Relaxed structures: In2Ga5N7

Biaxial strain was applied to In2Ga5N7 in the (001) plane. Positive strain is tensile. Indices refer to the conventional cell of the ordered crystal (I-4m2). The atoms and the rest of the lattice relaxed, so that the only stress is the imposed one.

In2Ga5N7 (I-4m2), -1.6% biaxial strain in the (001) plane, relaxed in PBEsol (VASP):
{"group": "I-4m2", "cell": {"a": 3.215, "c": 33.24}, "sites": [["Ga", "2a", 0, 0, 0], ["Ga", "4e", 0, 0, 0.1497], ["Ga", "4e", 0, 0, 0.2834], ["In", "4e", 0, 0, 0.4251], ["N", "2d", 0, 0.5, 0.75], ["N", "4f", 0, 0.5, 0.0331], ["N", "4f", 0, 0.5, 0.1832], ["N", "4f", 0, 0.5, 0.6167]]}

In2Ga5N7 (I-4m2), -0.8% biaxial strain in the (001) plane, relaxed in PBEsol (VASP):
{"group": "I-4m2", "cell": {"a": 3.241, "c": 32.954}, "sites": [["Ga", "2b", 0, 0, 0.5], ["Ga", "4e", 0, 0, 0.2166], ["Ga", "4e", 0, 0, 0.3502], ["In", "4e", 0, 0, 0.0749], ["N", "2c", 0, 0.5, 0.25], ["N", "4f", 0, 0.5, 0.1168], ["N", "4f", 0, 0.5, 0.5331], ["N", "4f", 0, 0.5, 0.6833]]}

In2Ga5N7 (I-4m2), +0.8% biaxial strain in the (001) plane, relaxed in PBEsol (VASP):
{"group": "I-4m2", "cell": {"a": 3.293, "c": 32.361}, "sites": [["Ga", "2b", 0, 0, 0.5], ["Ga", "4e", 0, 0, 0.2167], ["Ga", "4e", 0, 0, 0.35], ["In", "4e", 0, 0, 0.075], ["N", "2c", 0, 0.5, 0.25], ["N", "4f", 0, 0.5, 0.117], ["N", "4f", 0, 0.5, 0.5331], ["N", "4f", 0, 0.5, 0.6834]]}

In2Ga5N7 (I-4m2), +1.6% biaxial strain in the (001) plane, relaxed in PBEsol (VASP):
{"group": "I-4m2", "cell": {"a": 3.319, "c": 32.054}, "sites": [["Ga", "2a", 0, 0, 0], ["Ga", "4e", 0, 0, 0.1501], ["Ga", "4e", 0, 0, 0.2833], ["In", "4e", 0, 0, 0.4249], ["N", "2d", 0, 0.5, 0.75], ["N", "4f", 0, 0.5, 0.033], ["N", "4f", 0, 0.5, 0.1834], ["N", "4f", 0, 0.5, 0.6171]]}

In2Ga5N7 (I-4m2), +1.6% biaxial strain in the (001) plane, other dimensions held, relaxed in PBEsol (VASP):
{"group": "I-4m2", "cell": {"a": 3.319, "c": 32.66}, "sites": [["Ga", "2a", 0, 0, 0], ["Ga", "4e", 0, 0, 0.1499], ["Ga", "4e", 0, 0, 0.2834], ["In", "4e", 0, 0, 0.425], ["N", "2d", 0, 0.5, 0.75], ["N", "4f", 0, 0.5, 0.0331], ["N", "4f", 0, 0.5, 0.1833], ["N", "4f", 0, 0.5, 0.6169]]}
